Relaxed structures: AgInGeS4

In AgInGeS4, one In atom in 5 was replaced by Al or Pb. All runs used one cell of 35 atoms, in which the atoms and the lattice relaxed.

AgInGeS4 (I-4), relaxed in r2SCAN+rVV10 (our DFT code):
{"group": "I-4", "cell": {"a": 5.841, "c": 9.915}, "sites": [["Ag", "2a", 0, 0, 0], ["Ge", "2c", 0, 0.5, 0.25], ["In", "2b", 0, 0, 0.5], ["S", "8g", 0.2319, 0.2601, 0.3579]]}

AgInGeS4 (I-4), relaxed in LDA (CP2K):
{"group": "I-4", "cell": {"a": 5.653, "c": 9.995}, "sites": [["Ag", "2a", 0, 0, 0], ["Ge", "2c", 0, 0.5, 0.25], ["In", "2b", 0, 0, 0.5], ["S", "8g", 0.2425, 0.2564, 0.3555]]}

Al substituting for In in AgInGeS4 (I-4), 1 in 5, relaxed in r2SCAN (our DFT code):
{"group": "I-4", "cell": {"a": 13.127, "c": 9.896}, "sites": [["Ag", "2a", 0, 0, 0], ["Ag", "8g", 0.1021, 0.6986, 0.5073], ["Al", "2b", 0, 0, 0.5], ["Ge", "2c", 0, 0.5, 0.25], ["Ge", "8g", 0.1031, 0.1942, 0.7443], ["In", "8g", 0.0994, 0.7006, 0.9971], ["S", "8g", 0.0311, 0.8581, 0.6247], ["S", "8g", 0.0483, 0.3621, 0.3636], ["S", "8g", 0.0503, 0.3341, 0.8505], ["S", "8g", 0.0566, 0.8488, 0.1419], ["S", "8g", 0.2434, 0.2488, 0.6413]]}

Al substituting for In in AgInGeS4 (I-4), 1 in 5, relaxed in PBEsol (our DFT code):
{"group": "I-4", "cell": {"a": 12.825, "c": 9.975}, "sites": [["Ag", "2a", 0, 0, 0], ["Ag", "8g", 0.1024, 0.6991, 0.5053], ["Al", "2b", 0, 0, 0.5], ["Ge", "2c", 0, 0.5, 0.25], ["Ge", "8g", 0.1034, 0.1947, 0.7451], ["In", "8g", 0.099, 0.7005, 0.9971], ["S", "8g", 0.0357, 0.8569, 0.6266], ["S", "8g", 0.048, 0.3571, 0.3617], ["S", "8g", 0.0517, 0.3396, 0.8502], ["S", "8g", 0.0518, 0.8494, 0.1432], ["S", "8g", 0.2485, 0.2491, 0.6433]]}

Al substituting for In in AgInGeS4 (I-4), 1 in 5, relaxed in r2SCAN+rVV10 (our DFT code):
{"group": "I-4", "cell": {"a": 12.972, "c": 9.873}, "sites": [["Ag", "2a", 0, 0, 0], ["Ag", "8g", 0.1025, 0.3016, 0.5071], ["Al", "2b", 0, 0, 0.5], ["Ge", "2c", 0, 0.5, 0.25], ["Ge", "8g", 0.1035, 0.8058, 0.7444], ["In", "8g", 0.0993, 0.2993, 0.9968], ["S", "8g", 0.0333, 0.1419, 0.6262], ["S", "8g", 0.0487, 0.6404, 0.3621], ["S", "8g", 0.05, 0.6634, 0.8485], ["S", "8g", 0.0538, 0.1517, 0.1438], ["S", "8g", 0.2466, 0.7505, 0.6438]]}

Al substituting for In in AgInGeS4 (I-4), 1 in 5, relaxed in LDA (CP2K):
{"group": "I-4", "cell": {"a": 12.549, "c": 9.962}, "sites": [["Ag", "2a", 0, 0, 0], ["Ag", "8g", 0.1025, 0.301, 0.5048], ["Al", "2b", 0, 0, 0.5], ["Ge", "2c", 0, 0.5, 0.25], ["Ge", "8g", 0.104, 0.8054, 0.7453], ["In", "8g", 0.099, 0.2993, 0.9968], ["S", "8g", 0.0376, 0.1427, 0.6289], ["S", "8g", 0.0485, 0.6454, 0.3591], ["S", "8g", 0.0488, 0.1512, 0.1459], ["S", "8g", 0.0515, 0.6579, 0.8474], ["S", "8g", 0.2481, 0.7497, 0.1465]]}

Pb substituting for In in AgInGeS4 (I-4), 1 in 5, spin-polarized, relaxed in r2SCAN (our DFT code):
{"group": "I-4", "cell": {"a": 13.29, "c": 10.009}, "sites": [["Ag", "2a", 0, 0, 0], ["Ag", "8g", 0.0962, 0.7049, 0.4942], ["Ge", "2c", 0, 0.5, 0.25], ["Ge", "8g", 0.0971, 0.2063, 0.7567], ["In", "8g", 0.1004, 0.6992, 0.0026], ["Pb", "2b", 0, 0, 0.5], ["S", "8g", 0.0442, 0.8399, 0.6567], ["S", "8g", 0.0499, 0.3615, 0.3561], ["S", "8g", 0.0526, 0.3424, 0.8713], ["S", "8g", 0.0672, 0.8527, 0.1378], ["S", "8g", 0.2322, 0.2491, 0.6383]]}

Pb substituting for In in AgInGeS4 (I-4), 1 in 5, spin-polarized, relaxed in PBEsol (our DFT code):
{"group": "I-4", "cell": {"a": 12.992, "c": 10.065}, "sites": [["Ag", "2a", 0, 0, 0], ["Ag", "8g", 0.0964, 0.7046, 0.4951], ["Ge", "2c", 0, 0.5, 0.25], ["Ge", "8g", 0.0968, 0.2062, 0.7561], ["In", "8g", 0.1007, 0.6994, 0.0026], ["Pb", "2b", 0, 0, 0.5], ["S", "8g", 0.0491, 0.8393, 0.6572], ["S", "8g", 0.0492, 0.3567, 0.3549], ["S", "8g", 0.0527, 0.3472, 0.8692], ["S", "8g", 0.0625, 0.8535, 0.1396], ["S", "8g", 0.2372, 0.2482, 0.6399]]}

Pb substituting for In in AgInGeS4 (I-4), 1 in 5, spin-polarized, relaxed in r2SCAN+rVV10 (our DFT code):
{"group": "I-4", "cell": {"a": 13.122, "c": 9.981}, "sites": [["Ag", "2a", 0, 0, 0], ["Ag", "8g", 0.0957, 0.7057, 0.4943], ["Ge", "2c", 0, 0.5, 0.25], ["Ge", "8g", 0.0967, 0.2062, 0.7568], ["In", "8g", 0.1004, 0.6991, 0.0028], ["Pb", "2b", 0, 0, 0.5], ["S", "8g", 0.0474, 0.8409, 0.6593], ["S", "8g", 0.0503, 0.3586, 0.3537], ["S", "8g", 0.0523, 0.3454, 0.8694], ["S", "8g", 0.0646, 0.8523, 0.1398], ["S", "8g", 0.2344, 0.2492, 0.6398]]}

Pb substituting for In in AgInGeS4 (I-4), 1 in 5, spin-polarized, relaxed in LDA (CP2K):
{"group": "I-4", "cell": {"a": 12.689, "c": 10.058}, "sites": [["Ag", "2a", 0, 0, 0], ["Ag", "8g", 0.0967, 0.7053, 0.4957], ["Ge", "2c", 0, 0.5, 0.25], ["Ge", "8g", 0.0969, 0.2057, 0.7557], ["In", "8g", 0.1005, 0.699, 0.0025], ["Pb", "2b", 0, 0, 0.5], ["S", "8g", 0.0493, 0.3536, 0.3522], ["S", "8g", 0.0515, 0.8413, 0.659], ["S", "8g", 0.0524, 0.3501, 0.8651], ["S", "8g", 0.0592, 0.8528, 0.1426], ["S", "8g", 0.2403, 0.2487, 0.643]]}
